Relaxed structures: Ti

Films of Ti with (11-20) faces were cut to different thicknesses. Each has the bulk's composition, and bare surfaces. The in-plane lattice was held at the bulk's, and all atoms relaxed.

The (11-20) surface of Ti (P6/mmm), 6.8 Å film, relaxed in PBEsol (GPAW):
9
Lattice="2.7977 0 0 0 7.8155 0 0 0 17.5064" pbc="T T F"
Ti 1.399 1.304 6.558
Ti 0 3.908 6.626
Ti 1.399 6.511 6.558
Ti 0 0 8.753
Ti 1.399 2.587 8.753
Ti 1.399 5.228 8.753
Ti 1.399 1.304 10.949
Ti 0 3.908 10.881
Ti 1.399 6.511 10.949

The (11-20) surface of Ti (P6/mmm), 9.0 Å film, relaxed in PBEsol (GPAW):
12
Lattice="2.7977 0 0 0 7.8155 0 0 0 19.7596" pbc="T T F"
Ti 1.399 1.291 6.538
Ti 1.399 6.524 6.538
Ti 0 3.908 6.671
Ti 0 0 8.641
Ti 1.399 2.617 8.721
Ti 1.399 5.199 8.721
Ti 1.399 1.291 11.038
Ti 1.399 6.525 11.038
Ti 0 3.908 11.119
Ti 0 0 13.088
Ti 1.399 2.617 13.222
Ti 1.399 5.199 13.222

The (11-20) surface of Ti (P6/mmm), 11.3 Å film, relaxed in PBEsol (GPAW):
15
Lattice="2.7977 0 0 0 7.8155 0 0 0 22.0128" pbc="T T F"
Ti 1.399 1.297 6.534
Ti 1.399 6.519 6.534
Ti 0 3.908 6.658
Ti 0 0 8.676
Ti 1.399 2.599 8.726
Ti 1.399 5.217 8.726
Ti 1.399 1.283 11.006
Ti 0 3.908 11.006
Ti 1.399 6.532 11.006
Ti 0 0 13.337
Ti 1.399 2.599 13.286
Ti 1.399 5.217 13.286
Ti 0 3.908 15.355
Ti 1.399 1.297 15.479
Ti 1.399 6.519 15.479
